Relaxed structures: Tl4C2SeS5

In Tl4C2SeS5, every S atom was replaced by O or Te. Each began in the structure of Tl4C2SeS5, and the atoms and the lattice relaxed within its symmetry.

Tl4C2Te5Se (C2), relaxed in PBEsol (VASP):
{"group": "C2", "cell": {"a": 11.682, "b": 6.784, "c": 9.556, "beta": 114.27}, "sites": [["C", "2a", 0, 0.9356, 0], ["C", "2b", 0, 0.0501, 0.5], ["Se", "2a", 0, 0.6634, 0], ["Te", "2b", 0, 0.3555, 0.5], ["Te", "4c", 0.123, 0.0987, 0.186], ["Te", "4c", 0.1235, 0.8944, 0.6881], ["Tl", "4c", 0.1566, 0.3246, 0.8796], ["Tl", "4c", 0.1645, 0.68, 0.3723]]}
